Crystal record: CdIr2Ga2 (P4/mbm)

This crystal was modelled from MgIr2Ga2 (P4/mbm) by replacing Mg by Cd.

r2SCAN: meta-GGA DFT (VASP), gave the structure
PBEsol: plane-wave DFT (GPAW), relaxed for itself
PET-MAD-S 1.6: machine-learned potential, relaxed for itself
rMS-RPBEl: meta-GGA DFT (VASP), relaxed for itself

Computing times, on virtual CPUs of a shared Intel Xeon server
Method | k-points | One run
r2SCAN (VASP) | 4×4×11 | not given
r2SCAN (GPAW) | 4×4×11 | 6.3 min on 8 CPUs
PBEsol (GPAW) | 4×4×11 | 1.9 min on 2 CPUs
SCAN (VASP) | 4×4×11 | not given
rMS-RPBEl (VASP) | 4×4×11 | not given
HSE06 (VASP) | 4×4×10 | not given
PET-MAD-S 1.6 | n/a | under 1 s on 1 CPU
One run is the wall time to compute the 10-atom cell from scratch, at fixed geometry with those k-points, plus any analysis of its bands, orbitals and charges, which differs between methods. HSE06 (VASP) takes its exact exchange from every second k-point along each axis.

rMS-RPBEl is a regularised meta-GGA “made simple”, meant for molecules on metals. The density of states is a broadened average over interpolated bands, and can be 20% or more from the value at the Fermi level itself.

The crystal is tetragonal (P4/mbm). Its primitive cell in fractional coordinates:
a, b, c = 7.336, 7.336, 2.871 Å; α, β, γ = 90°, 90°, 90°
Cd 0 0 0
Cd 0.5 0.5 0
Ga 0.3629 0.8629 0
Ga 0.6371 0.1371 0
Ga 0.1371 0.3629 0
Ga 0.8629 0.6371 0
Ir 0.1582 0.6582 0.5
Ir 0.8418 0.3418 0.5
Ir 0.3418 0.1582 0.5
Ir 0.6582 0.8418 0.5

Method | Formation energy (eV/atom) | Volume per atom (Å³) | Density of states at E_F (states/eV per atom)
r2SCAN | −0.332 | 15.45 | 0.25
PBEsol | −0.279 | 15.29 | 0.26
PET-MAD-S 1.6 | −0.332 | 15.41 | n/a
rMS-RPBEl | −0.263 | 15.41 | 0.26

It has no band gap in r2SCAN, and the states at the Fermi level are mainly Ir d. It has none in HSE06 either.

At 0 K, PET-MAD-S 1.6 finds it unstable against strain.